Relaxed structures: Mg2Zn3O5

Hydrostatic pressure was applied to Mg2Zn3O5. The atoms and the lattice relaxed at each pressure.

Mg2Zn3O5 (R3m), relaxed in vdW-DF2 (SIESTA):
{"group": "R3m", "cell": {"a": 3.322, "c": 40.449}, "sites": [["Mg", "3a", 0, 0, 0.4005], ["Mg", "3a", 0, 0, 0.6005], ["O", "3a", 0, 0, 0.1499], ["O", "3a", 0, 0, 0.3505], ["O", "3a", 0, 0, 0.5505], ["O", "3a", 0, 0, 0.7493], ["O", "3a", 0, 0, 0.9493], ["Zn", "3a", 0, 0, 0.2001], ["Zn", "3a", 0, 0, 0.7998], ["Zn", "3a", 0, 0, 0.9997]]}

Mg2Zn3O5 (R3m), at 2 GPa, relaxed in PBE (VASP):
{"group": "R3m", "cell": {"a": 3.254, "c": 39.618}, "sites": [["Mg", "3a", 0, 0, 0.4005], ["Mg", "3a", 0, 0, 0.6007], ["O", "3a", 0, 0, 0.1498], ["O", "3a", 0, 0, 0.3505], ["O", "3a", 0, 0, 0.5507], ["O", "3a", 0, 0, 0.7492], ["O", "3a", 0, 0, 0.9494], ["Zn", "3a", 0, 0, 0.2001], ["Zn", "3a", 0, 0, 0.7995], ["Zn", "3a", 0, 0, 0.9997]]}

Mg2Zn3O5 (R3m), at 2 GPa, relaxed in vdW-DF2 (SIESTA):
{"group": "R3m", "cell": {"a": 3.306, "c": 40.22}, "sites": [["Mg", "3a", 0, 0, 0.4005], ["Mg", "3a", 0, 0, 0.6006], ["O", "3a", 0, 0, 0.1499], ["O", "3a", 0, 0, 0.3505], ["O", "3a", 0, 0, 0.5506], ["O", "3a", 0, 0, 0.7492], ["O", "3a", 0, 0, 0.9493], ["Zn", "3a", 0, 0, 0.2002], ["Zn", "3a", 0, 0, 0.7997], ["Zn", "3a", 0, 0, 0.9997]]}

Mg2Zn3O5 (R3m), at 4 GPa, relaxed in PBE (VASP):
{"group": "R3m", "cell": {"a": 3.239, "c": 39.419}, "sites": [["Mg", "3a", 0, 0, 0.4005], ["Mg", "3a", 0, 0, 0.6007], ["O", "3a", 0, 0, 0.1498], ["O", "3a", 0, 0, 0.3505], ["O", "3a", 0, 0, 0.5507], ["O", "3a", 0, 0, 0.7491], ["O", "3a", 0, 0, 0.9494], ["Zn", "3a", 0, 0, 0.2002], ["Zn", "3a", 0, 0, 0.7995], ["Zn", "3a", 0, 0, 0.9997]]}

Mg2Zn3O5 (R3m), at 4 GPa, relaxed in vdW-DF2 (SIESTA):
{"group": "R3m", "cell": {"a": 3.29, "c": 40.007}, "sites": [["Mg", "3a", 0, 0, 0.3994], ["Mg", "3a", 0, 0, 0.5995], ["O", "3a", 0, 0, 0.0507], ["O", "3a", 0, 0, 0.2509], ["O", "3a", 0, 0, 0.4494], ["O", "3a", 0, 0, 0.6495], ["O", "3a", 0, 0, 0.8501], ["Zn", "3a", 0, 0, 0.0003], ["Zn", "3a", 0, 0, 0.2004], ["Zn", "3a", 0, 0, 0.7998]]}

Mg2Zn3O5 (R3m), at 6 GPa, relaxed in PBE (VASP):
{"group": "R3m", "cell": {"a": 3.224, "c": 39.231}, "sites": [["Mg", "3a", 0, 0, 0.4005], ["Mg", "3a", 0, 0, 0.6007], ["O", "3a", 0, 0, 0.1498], ["O", "3a", 0, 0, 0.3505], ["O", "3a", 0, 0, 0.5507], ["O", "3a", 0, 0, 0.7491], ["O", "3a", 0, 0, 0.9494], ["Zn", "3a", 0, 0, 0.2002], ["Zn", "3a", 0, 0, 0.7995], ["Zn", "3a", 0, 0, 0.9997]]}

Mg2Zn3O5 (R3m), at 6 GPa, relaxed in vdW-DF2 (SIESTA):
{"group": "R3m", "cell": {"a": 3.273, "c": 39.794}, "sites": [["Mg", "3a", 0, 0, 0.4005], ["Mg", "3a", 0, 0, 0.6005], ["O", "3a", 0, 0, 0.1499], ["O", "3a", 0, 0, 0.3505], ["O", "3a", 0, 0, 0.5506], ["O", "3a", 0, 0, 0.7491], ["O", "3a", 0, 0, 0.9492], ["Zn", "3a", 0, 0, 0.2002], ["Zn", "3a", 0, 0, 0.7997], ["Zn", "3a", 0, 0, 0.9998]]}

Mg2Zn3O5 (R3m), at 8 GPa, relaxed in PBE (VASP):
{"group": "R3m", "cell": {"a": 3.21, "c": 39.053}, "sites": [["Mg", "3a", 0, 0, 0.4005], ["Mg", "3a", 0, 0, 0.6007], ["O", "3a", 0, 0, 0.1498], ["O", "3a", 0, 0, 0.3505], ["O", "3a", 0, 0, 0.5508], ["O", "3a", 0, 0, 0.7491], ["O", "3a", 0, 0, 0.9493], ["Zn", "3a", 0, 0, 0.2002], ["Zn", "3a", 0, 0, 0.7995], ["Zn", "3a", 0, 0, 0.9997]]}

Mg2Zn3O5 (R3m), at 8 GPa, relaxed in vdW-DF2 (SIESTA):
{"group": "R3m", "cell": {"a": 3.258, "c": 39.597}, "sites": [["Mg", "3a", 0, 0, 0.3994], ["Mg", "3a", 0, 0, 0.5995], ["O", "3a", 0, 0, 0.0508], ["O", "3a", 0, 0, 0.2509], ["O", "3a", 0, 0, 0.4494], ["O", "3a", 0, 0, 0.6495], ["O", "3a", 0, 0, 0.8501], ["Zn", "3a", 0, 0, 0.0002], ["Zn", "3a", 0, 0, 0.2003], ["Zn", "3a", 0, 0, 0.7998]]}
